Relaxed structures: CrAu4

A uniaxial stress strained CrAu4 along [100]. Positive strain is tensile. Indices refer to the conventional cell of the ordered crystal (I4/m). On the cubic axes of the simpler crystal in which Cr and Au aren't told apart, [100] is of the type <310>. The atoms and the rest of the lattice relaxed, so that the only stress is the imposed one.

CrAu4 (I4/m), -1% uniaxial strain along [100], spin-polarized, relaxed in PBE (VASP):
{"group": "C2/m", "cell": {"a": 9.176, "b": 4.109, "c": 6.46, "beta": 134.51}, "sites": [["Au", "4i", 0.1024, 0.5, 0.8055], ["Au", "4i", 0.2033, 0, 0.6009], ["Cr", "2a", 0, 0, 0]]}

CrAu4 (I4/m), -0.5% uniaxial strain along [100], spin-polarized, relaxed in PBE (VASP):
{"group": "C2/m", "cell": {"a": 9.202, "b": 4.097, "c": 6.492, "beta": 134.77}, "sites": [["Au", "4i", 0.1023, 0.5, 0.8055], ["Au", "4i", 0.2034, 0, 0.601], ["Cr", "2a", 0, 0, 0]]}

CrAu4 (I4/m), +0.5% uniaxial strain along [100], spin-polarized, relaxed in PBE (VASP):
{"group": "C2/m", "cell": {"a": 9.239, "b": 4.073, "c": 6.517, "beta": 134.79}, "sites": [["Au", "4i", 0.102, 0.5, 0.8055], ["Au", "4i", 0.2036, 0, 0.6015], ["Cr", "2a", 0, 0, 0]]}

CrAu4 (I4/m), +1% uniaxial strain along [100], spin-polarized, relaxed in PBE (VASP):
{"group": "C2/m", "cell": {"a": 9.253, "b": 4.061, "c": 6.511, "beta": 134.59}, "sites": [["Au", "4i", 0.1019, 0.5, 0.8054], ["Au", "4i", 0.2037, 0, 0.6017], ["Cr", "2a", 0, 0, 0]]}

CrAu4 (I4/m), +1% uniaxial strain along [100], other dimensions held, spin-polarized, relaxed in PBE (VASP):
{"group": "C2/m", "cell": {"a": 9.274, "b": 4.085, "c": 6.525, "beta": 134.71}, "sites": [["Au", "4i", 0.102, 0.5, 0.3986], ["Au", "4i", 0.2037, 0, 0.8059], ["Cr", "2a", 0, 0, 0]]}
